Relaxed structures: Al2Se3

In Al2Se3, every Se atom was replaced by S or Te. Each began in the structure of Al2Se3, and the atoms and the lattice relaxed within its symmetry.

Al2Se3 (C2/c), relaxed in r2SCAN (VASP):
{"group": "C2/c", "cell": {"a": 6.448, "b": 11.131, "c": 6.274, "beta": 108.67}, "sites": [["Al", "4e", 0, 0.2527, 0.75], ["Al", "4e", 0, 0.4036, 0.25], ["Se", "4d", 0.25, 0.25, 0.5], ["Se", "8f", 0.2296, 0.4096, 0.0061]]}

Al2Se3 (C2/c), relaxed in PBEsol (VASP):
{"group": "C2/c", "cell": {"a": 6.411, "b": 11.06, "c": 6.244, "beta": 108.58}, "sites": [["Al", "4e", 0, 0.2535, 0.75], ["Al", "4e", 0, 0.4064, 0.25], ["Se", "4d", 0.25, 0.25, 0.5], ["Se", "8f", 0.2329, 0.4111, 0.0046]]}

Al2S3 (C2/c), relaxed in r2SCAN (VASP):
{"group": "C2/c", "cell": {"a": 6.106, "b": 10.435, "c": 5.933, "beta": 109.24}, "sites": [["Al", "4e", 0, 0.2484, 0.75], ["Al", "4e", 0, 0.4055, 0.25], ["S", "4d", 0.25, 0.25, 0.5], ["S", "8f", 0.2265, 0.409, 0.0051]]}

Al2S3 (C2/c), relaxed in PBEsol (VASP):
{"group": "C2/c", "cell": {"a": 6.075, "b": 10.394, "c": 5.906, "beta": 109.06}, "sites": [["Al", "4e", 0, 0.249, 0.75], ["Al", "4e", 0, 0.4071, 0.25], ["S", "4d", 0.25, 0.25, 0.5], ["S", "8f", 0.2291, 0.4101, 0.0037]]}

Al2Te3 (C2/c), unstable to distortion according to a learned potential, relaxed in r2SCAN (VASP):
{"group": "C2/c", "cell": {"a": 7.006, "b": 12.253, "c": 6.852, "beta": 108.62}, "sites": [["Al", "4e", 0, 0.2577, 0.25], ["Al", "4e", 0, 0.4084, 0.75], ["Te", "4c", 0.25, 0.25, 0], ["Te", "8f", 0.2351, 0.4114, 0.506]]}

Al2Te3 (C2/c), unstable to distortion according to a learned potential, relaxed in PBEsol (VASP):
{"group": "C2/c", "cell": {"a": 6.856, "b": 12.133, "c": 6.819, "beta": 109.51}, "sites": [["Al", "4e", 0, 0.2613, 0.25], ["Al", "4e", 0, 0.4145, 0.75], ["Te", "4c", 0.25, 0.25, 0], ["Te", "8f", 0.2459, 0.4145, 0.5092]]}

Al2S3 (C2/c), held on the lattice of Al2Se3, relaxed in r2SCAN (VASP):
{"group": "C2/c", "cell": {"a": 6.448, "b": 11.131, "c": 6.275, "beta": 108.67}, "sites": [["Al", "4e", 0, 0.2494, 0.75], ["Al", "4e", 0, 0.3738, 0.25], ["S", "4d", 0.25, 0.25, 0.5], ["S", "8f", 0.2147, 0.3968, 0.0223]]}

Al2S3 (C2/c), held on the lattice of Al2Se3, relaxed in PBEsol (VASP):
{"group": "C2/c", "cell": {"a": 6.41, "b": 11.06, "c": 6.244, "beta": 108.56}, "sites": [["Al", "4e", 0, 0.2495, 0.75], ["Al", "4e", 0, 0.383, 0.25], ["S", "4d", 0.25, 0.25, 0.5], ["S", "8f", 0.2152, 0.3997, 0.0159]]}
